Crystal record: Hf2WSe3Te3 (P3m1)

This crystal was modelled from Hf2TiSe3Te3 (P3m1; itself made from HfSe2 by substitution) by replacing Ti by Zr, then replacing Zr by W.

How was it computed?
We optimised the atoms and lattice with plane-wave r2SCAN+rVV10 in VASP, keeping the symmetry. We then ran the hybrid HSE06 (VASP) on the result. For comparison we relaxed it with rev-vdW-DF2 (VASP) and vdW-DF3-opt1 (Quantum ESPRESSO).

Computing times, on virtual CPUs of a shared Intel Xeon server
Method | k-points | One run
r2SCAN+rVV10 (VASP) | 10×10×2 | not given
rev-vdW-DF2 (VASP) | 10×10×2 | not given
vdW-DF3-opt1 (Quantum ESPRESSO) | 10×10×2 | 6 min on 8 CPUs
r2SCAN (VASP) | 10×10×2 | not given
HSE06 (VASP) | 10×10×2 | not given
HSE03 (VASP) | 10×10×2 | not given
One run is the wall time to compute the 9-atom cell from scratch, at fixed geometry with those k-points, plus any analysis of its bands, orbitals and charges, which differs between methods. HSE06 (VASP) takes its exact exchange from every second k-point along each axis. HSE03 (VASP) takes its exact exchange from every second k-point along each axis.

A machine-learned potential finds that this structure, once disturbed, distorts and gains at least 61 meV per atom. HSE06 tends to make a metal's bands too wide and its moments too large, so a GGA is often nearer to measurement. vdW-DF3-opt1 is a nonlocal van der Waals functional of the third generation, whose exchange and kernel were fitted together to molecular dimers. The density of states is a broadened average over interpolated bands, and can be 20% or more from the value at the Fermi level itself.

Where are the atoms?
The crystal is trigonal (P3m1). Its primitive cell in POSCAR format:
Hf2WSe3Te3
1.0
3.7244 0 0
-1.8622 3.2254 0
0 0 19.6083
W Se Te Hf
1 3 3 2
Direct
0 0 0.6656
0.6667 0.3333 0.2547
0.3333 0.6667 0.415
0.6667 0.3333 0.9155
0.3333 0.6667 0.0897
0.6667 0.3333 0.5775
0.3333 0.6667 0.7537
0 0 0.9938
0 0 0.3346

What does the calculation predict?
Formation energy (eV/atom): r2SCAN+rVV10 gives −0.877, rev-vdW-DF2 gives −0.750, vdW-DF3-opt1 gives −0.753
Volume per atom (Å³): r2SCAN+rVV10 gives 26.17, rev-vdW-DF2 gives 25.53, vdW-DF3-opt1 gives 25.17
Density of states at E_F (states/eV per atom): r2SCAN+rVV10 gives 0.22, HSE06 gives 0.15, rev-vdW-DF2 gives 0.27, vdW-DF3-opt1 gives 0.28

It has no band gap in r2SCAN+rVV10, and the states at the Fermi level are mainly Hf d and W d. It has none in HSE06 or HSE03 either.